Relaxed structures: YScIn2N4

One point defect at a time was put into YScIn2N4: N vacancy (next to 3 In, 2 Sc and 1 Y); Y-on-Sc antisite; In vacancy (site 1 of 2). The perfect cell has 32 atoms. Its lattice was held, and the atoms relaxed.

A neutral N vacancy (next to 3 In, 2 Sc and 1 Y) in YScIn2N4 (P2/m), 32-atom cell, spin-polarized, relaxed in r2SCAN:
31
Lattice="0 6.6853 0 -3.8585 -3.3427 -5.3015 -7.712 0 5.298" pbc="T T T"
N -5.798 -3.343 -3.968
In -7.69 3.343 -2.665
In -4.828 -1.666 -2.635
In -7.724 0 -2.633
In -1.965 0 -2.615
In -4.828 1.666 -2.635
In -1.935 3.343 -2.649
N -6.799 -1.661 -1.285
N -9.584 0 -1.299
N -3.825 0 -1.286
N -6.799 1.661 -1.285
N -1.04 1.667 -1.279
N -3.81 3.343 -1.29
N -1.04 5.018 -1.279
N -9.564 3.343 -1.233
Sc -8.726 -1.77 -0.102
Sc -8.726 1.77 -0.102
Y -11.538 0 -0.023
Y -5.737 0 0.021
Y -0.026 0 0.018
Sc -2.887 1.699 0.022
Y -5.785 3.343 0.036
Sc -2.887 4.986 0.022
N -10.517 -1.66 1.313
N -10.517 1.66 1.313
N -4.682 1.674 1.293
N -7.785 3.343 1.277
N -1.943 3.343 1.315
N -4.682 5.012 1.293
In -6.851 1.627 2.551
In -6.851 5.058 2.551

A neutral N vacancy (next to 3 In, 2 Sc and 1 Y) in YScIn2N4 (P2/m), 32-atom cell, spin-polarized, relaxed in PBEsol:
31
Lattice="0 6.6642 0 -3.8466 -3.3321 -5.2608 -7.6863 0 5.256" pbc="T T T"
Y -3.874 -3.332 -5.241
In -4.811 -1.661 -2.617
In -7.7 0 -2.614
In -1.946 0 -2.604
In -4.811 1.661 -2.617
In -7.668 3.332 -2.643
In -1.925 3.332 -2.629
N -6.78 -1.655 -1.265
N -9.556 0 -1.283
N -3.808 0 -1.269
N -6.78 1.655 -1.265
N -1.038 1.662 -1.259
N -3.796 3.332 -1.274
N -1.038 5.002 -1.259
N -9.537 3.332 -1.214
Sc -8.7 -1.762 -0.098
Sc -8.7 1.762 -0.098
Y -5.716 0 0.015
Sc -2.878 1.692 0.018
Y -5.768 3.332 0.032
Sc -2.878 4.972 0.018
N -10.483 -1.657 1.289
N -1.94 0 1.313
N -10.483 1.657 1.289
N -4.675 1.669 1.274
N -7.756 3.332 1.259
N -1.94 3.332 1.296
N -4.675 4.996 1.274
In -6.817 1.622 2.537
In -6.817 5.043 2.537
Y -7.658 3.332 5.235

A neutral Y-on-Sc antisite in YScIn2N4 (P2/m), 32-atom cell, relaxed in r2SCAN:
{"group": "C2/m", "cell": {"a": 13.114, "b": 6.685, "c": 9.356, "beta": 91.56}, "sites": [["In", "2a", 0, 0, 0], ["In", "2b", 0, 0.5, 0], ["In", "4i", 0.2485, 0.5, 0.5005], ["In", "8j", 0.1255, 0.2517, 0.7523], ["N", "4i", 0.0011, 0, 0.754], ["N", "4i", 0.0015, 0.5, 0.7451], ["N", "4i", 0.2475, 0, 0.7564], ["N", "4i", 0.2492, 0.5, 0.7567], ["N", "8j", 0.1241, 0.2573, 0.5017], ["N", "8j", 0.1298, 0.2524, 0.998], ["Sc", "2d", 0, 0.5, 0.5], ["Sc", "4i", 0.2496, 0, 0.9998], ["Y", "2c", 0, 0, 0.5], ["Y", "8j", 0.1263, 0.2515, 0.2474]]}

A neutral Y-on-Sc antisite in YScIn2N4 (P2/m), 32-atom cell, relaxed in PBEsol:
{"group": "C2/m", "cell": {"a": 13.034, "b": 6.664, "c": 9.312, "beta": 91.81}, "sites": [["In", "2a", 0, 0, 0], ["In", "2b", 0, 0.5, 0], ["In", "4i", 0.2487, 0.5, 0.5004], ["In", "8j", 0.1254, 0.2517, 0.7522], ["N", "4i", 0.0005, 0, 0.7533], ["N", "4i", 0.0009, 0.5, 0.7444], ["N", "4i", 0.248, 0, 0.757], ["N", "4i", 0.2498, 0.5, 0.7574], ["N", "8j", 0.1235, 0.2574, 0.5012], ["N", "8j", 0.1304, 0.2523, 0.9984], ["Sc", "2d", 0, 0.5, 0.5], ["Sc", "4i", 0.2495, 0, 0.9998], ["Y", "2c", 0, 0, 0.5], ["Y", "8j", 0.1263, 0.2515, 0.2474]]}

A neutral In vacancy (site 1 of 2) in YScIn2N4 (P2/m), 32-atom cell, spin-polarized, relaxed in r2SCAN:
{"group": "C2/m", "cell": {"a": 13.114, "b": 6.685, "c": 9.356, "beta": 91.56}, "sites": [["In", "2b", 0, 0.5, 0], ["In", "4i", 0.2494, 0, 0.4994], ["In", "8j", 0.1231, 0.2492, 0.7556], ["N", "4i", 0.0033, 0.5, 0.2471], ["N", "4i", 0.0057, 0, 0.2571], ["N", "4i", 0.2435, 0, 0.2513], ["N", "4i", 0.25, 0.5, 0.2532], ["N", "8j", 0.1266, 0.2518, 0.4947], ["N", "8j", 0.1289, 0.2698, 0.0071], ["Sc", "8j", 0.124, 0.2478, 0.2452], ["Y", "2c", 0, 0, 0.5], ["Y", "2d", 0, 0.5, 0.5], ["Y", "4i", 0.2371, 0, 0.9988]]}

A neutral In vacancy (site 1 of 2) in YScIn2N4 (P2/m), 32-atom cell, spin-polarized, relaxed in PBEsol:
{"group": "C2/m", "cell": {"a": 13.034, "b": 6.664, "c": 9.312, "beta": 91.81}, "sites": [["In", "2b", 0, 0.5, 0], ["In", "4i", 0.2494, 0, 0.4993], ["In", "8j", 0.1227, 0.2483, 0.7567], ["N", "4i", 0.004, 0.5, 0.2477], ["N", "4i", 0.0068, 0, 0.2571], ["N", "4i", 0.2435, 0, 0.2508], ["N", "4i", 0.2492, 0.5, 0.253], ["N", "8j", 0.126, 0.2518, 0.4939], ["N", "8j", 0.1291, 0.2679, 0.0083], ["Sc", "8j", 0.1233, 0.2467, 0.2441], ["Y", "2c", 0, 0, 0.5], ["Y", "2d", 0, 0.5, 0.5], ["Y", "4i", 0.2381, 0, 0.9986]]}
